Relaxed structures: LaBiAl2O6

Biaxial strain was applied to LaBiAl2O6 in the (0001) plane. Positive strain is tensile. The atoms and the rest of the lattice relaxed, so that the only stress is the imposed one.

LaBiAl2O6 (R32), relaxed in PBE (GPAW):
{"group": "R32", "cell": {"a": 5.423, "c": 13.164}, "sites": [["Al", "6c", 0, 0, 0.2504], ["Bi", "3b", 0, 0, 0.5], ["La", "3a", 0, 0, 0], ["O", "9d", 0, 0.4524, 0], ["O", "9e", 0, 0.5558, 0.5]]}

LaBiAl2O6 (R32), -1.5% biaxial strain in the (0001) plane, relaxed in PBE (GPAW):
{"group": "R32", "cell": {"a": 5.342, "c": 13.265}, "sites": [["Al", "6c", 0, 0, 0.2503], ["Bi", "3b", 0, 0, 0.5], ["La", "3a", 0, 0, 0], ["O", "9d", 0, 0.4569, 0], ["O", "9e", 0, 0.5519, 0.5]]}

LaBiAl2O6 (R32), -3% biaxial strain in the (0001) plane, relaxed in PBE (GPAW):
{"group": "R32", "cell": {"a": 5.261, "c": 13.374}, "sites": [["Al", "6c", 0, 0, 0.2502], ["Bi", "3b", 0, 0, 0.5], ["La", "3a", 0, 0, 0], ["O", "9d", 0, 0.4617, 0], ["O", "9e", 0, 0.5478, 0.5]]}

LaBiAl2O6 (R32), -4.5% biaxial strain in the (0001) plane, relaxed in PBE (GPAW):
{"group": "R32", "cell": {"a": 5.179, "c": 13.489}, "sites": [["Al", "6c", 0, 0, 0.2501], ["Bi", "3b", 0, 0, 0.5], ["La", "3a", 0, 0, 0], ["O", "9d", 0, 0.4679, 0], ["O", "9e", 0, 0.5419, 0.5]]}

LaBiAl2O6 (R32), -4.5% biaxial strain in the (0001) plane, other dimensions held, relaxed in PBE (GPAW):
{"group": "R32", "cell": {"a": 5.179, "c": 13.164}, "sites": [["Al", "6c", 0, 0, 0.2501], ["Bi", "3b", 0, 0, 0.5], ["La", "3a", 0, 0, 0], ["O", "9d", 0, 0.4676, 0], ["O", "9e", 0, 0.5416, 0.5]]}
